Computed properties of TaRh2Al3 (P4mm)

This crystal was built from TaAg2Al3 (Cmm2; itself made from Al by substitution) by replacing Ag by Rh.

Our DFT code relaxed the cell in r2SCAN, with our DFT code's soft PAW datasets, plane waves to 500 eV, Gaussian smearing of 0.1 eV. A copy was also relaxed with PBEsol (our DFT code).

Computing times, on virtual CPUs of a shared AMD EPYC server
Method | k-points | One run
r2SCAN (our DFT code) | 12×12×3 | 38 s on 1 CPU
PBEsol (our DFT code) | 12×12×3 | 28 s on 1 CPU
MS-B86bl (VASP) | 12×12×3 | not given
rSCAN (VASP) | 12×12×3 | not given
HSE06 (our DFT code) | 10×10×3 | 87 s on 2 CPUs
One run is the wall time to compute the 6-atom cell from scratch, at fixed geometry with those k-points, plus any analysis of its bands, orbitals and charges, which differs between methods.

The cell's proportions changed by 37% as it relaxed. The plasma energy is the unscreened one, from the bands' slopes on the Fermi surface, which was sampled on a fine grid of its own, and not on the k-mesh. It is not the plasmon's energy, which is shifted by transitions between bands. Among metals that have been measured, Drude fits to optical data mostly come within 10% of such values for simple and noble metals. They are up to about 40% lower for transition metals and their compounds, and lower still for strongly correlated ones. The mean over directions is a root mean square. Spin-orbit coupling can matter with Ta: in tests on metals with 5d elements, it lowered the plasma energy by 5% typically and 17% at most. The resistivity is only the part that phonons cause in a perfect, ordered crystal, by the Boltzmann equation with harmonic phonons and no thermal expansion. In tests, half of 74 compounds measured 1.1 to 2 times r2SCAN's value, or 1.2 to 2.1 times PBEsol's, in part from their defects. A quarter measured more, carbides often several times as much, and a few about a third less than was computed. Spin-orbit coupling is left out, and can matter with Ta: in tests with Ta, W, Re, Ir and Pt, leaving it out put the resistivity 4 to 36% low. The mean over directions is the inverse of the mean conductivity, and is near a polycrystal's value.

The crystal is tetragonal (P4mm). Its primitive cell in extended XYZ format, in Å:
6
Lattice="2.1115 -2.1115 0 2.1115 2.1115 0 0 0 9.7518" pbc="T T T"
Al 0 0 9.642
Al 2.111 0 1.643
Al 0 0 6.738
Rh 0 0 2.934
Rh 2.111 0 8.287
Ta 2.111 0 4.886

Property | Method and value
Formation energy (eV/atom) | r2SCAN gives −0.730, PBEsol gives −0.668
Volume per atom (Å³) | r2SCAN gives 14.49, PBEsol gives 14.40
Resistivity from phonons at 300 K (mean over directions), in μΩ cm | r2SCAN gives 46.6, PBEsol gives 56.2
Drude plasma energy (mean over directions), in eV | r2SCAN gives 2.62, PBEsol gives 2.80

It has no band gap in r2SCAN, and the states at the Fermi level are mainly Rh d and Ta d. It has none in HSE06 either.

At 0 K, r2SCAN finds no imaginary vibration in a supercell of 192 atoms.